Relaxed structures: Sr5AsP7

In Sr5AsP7, a fraction x of the Sr atoms was replaced by Mg. Every composition used one cell of 13 atoms with 5 of these sites, and the atoms and the lattice relaxed.

Sr4MgAsP7 (Cm), relaxed in PBEsol:
{"group": "Cm", "cell": {"a": 7.156, "b": 12.212, "c": 7.737, "beta": 110.91}, "sites": [["As", "2a", 0.2779, 0, 0.7341], ["Mg", "2a", 0.0104, 0, 0.9925], ["P", "2a", 0.0607, 0.5, 0.6627], ["P", "2a", 0.2081, 0.5, 0.2695], ["P", "2a", 0.4446, 0, 0.3397], ["P", "4b", 0.2489, 0.141, 0.2449], ["P", "4b", 0.2521, 0.358, 0.7563], ["Sr", "4b", 0.0036, 0.3223, 0.0031], ["Sr", "4b", 0.4945, 0.3279, 0.4965]]}

Sr2Mg3AsP7 (Cm), relaxed in PBEsol:
{"group": "Cm", "cell": {"a": 6.593, "b": 11.716, "c": 7.45, "beta": 109.12}, "sites": [["As", "2a", 0.2631, 0.5, 0.2808], ["Mg", "2a", 0.497, 0.5, 0.9979], ["Mg", "4b", 0.0061, 0.1691, 0.5054], ["P", "2a", 0.0503, 0.5, 0.6574], ["P", "2a", 0.2518, 0, 0.72], ["P", "2a", 0.4403, 0, 0.3386], ["P", "4b", 0.2456, 0.1513, 0.2691], ["P", "4b", 0.2507, 0.3497, 0.7296], ["Sr", "4b", 0.4963, 0.1746, 0.9986]]}

SrMg4AsP7 (P1), relaxed in PBEsol:
13
Lattice="3.2533 -5.7211 -0.0233 3.2455 5.7166 -0.0092 -2.2284 0.0101 6.8986" pbc="T T T"
Mg 3.28 -1.867 0.004
Mg 6.464 0.026 0.006
P 1.176 -1.772 1.77
P 4.267 -0.102 1.82
P 0.969 1.786 1.835
P 2.173 0.036 2.317
Mg 2.122 -3.857 3.409
Mg 2.103 3.703 3.395
P 2.159 0.066 4.551
As -0.064 -0.131 5.044
P 3.299 1.84 5.015
P 3.139 -1.742 5.116
Sr 1.034 2.045 6.882
